Tetragonal FeCoNi from first principles

The starting structure is that of Fe (Im-3m), with 1/3 of the Fe replaced by Ni and 1/3 of the Fe replaced by Co in one ordered arrangement.

VASP relaxed the cell in PBE, with PBE PAW potentials (Fe, Co, Ni), a 450 eV cutoff, Gaussian smearing of 0.1 eV. That geometry also served for r2SCAN (VASP). A copy was also relaxed with the machine-learned potential MACE-MPA-0.

Computing times, on virtual CPUs of a shared server
Method | k-points | One run
PBE (VASP) | 16×16×16 | 5.2 min on 2 CPUs
r2SCAN (VASP) | 16×16×16 | 13 min on 6 CPUs
MACE-MPA-0 | n/a | under 1 s on 1 CPU
One run is the wall time to compute the 3-atom cell from scratch, at fixed geometry with those k-points, plus any analysis of its bands, orbitals and charges, which differs between methods.

The density of states is a broadened average over interpolated bands, and can be 20% or more from the value at the Fermi level itself. The Fermi velocity is from interpolated bands, which at times puts it 10 to 20% too low. The spins were started parallel, and another order may lie lower.

The crystal is tetragonal (I4mm). Its primitive cell in extended XYZ format, in Å:
3
Lattice="0 1.7604 5.4141 1.7604 0 5.4141 1.7604 1.7604 0" pbc="T T T"
Fe 1.76 1.76 3.605
Co 1.76 1.76 0.028
Ni 1.76 1.76 7.195

Property | PBE | MACE-MPA-0 | r2SCAN
Formation energy (eV/atom) | −0.003 | −0.010 | n/a
Spin moment per atom (μB) | 1.64 | n/a | 1.79
Volume per atom (Å³) | 11.19 | 11.28 | n/a
Bulk modulus (GPa) | n/a | 173 | n/a
Density of states at E_F (states/eV per atom) | 1.25 | n/a | 0.90
Mean Fermi velocity (10⁵ m/s) | 2.4 | n/a | 3.0

It has no band gap in PBE, and the states at the Fermi level are mainly Co d, Fe d and Ni d.

A sample of this composition has been made, with a cell that fits Fm-3m (quoted by Samolyuk et al., 2018).

At 0 K, MACE-MPA-0 finds no imaginary vibration in a supercell of 48 atoms.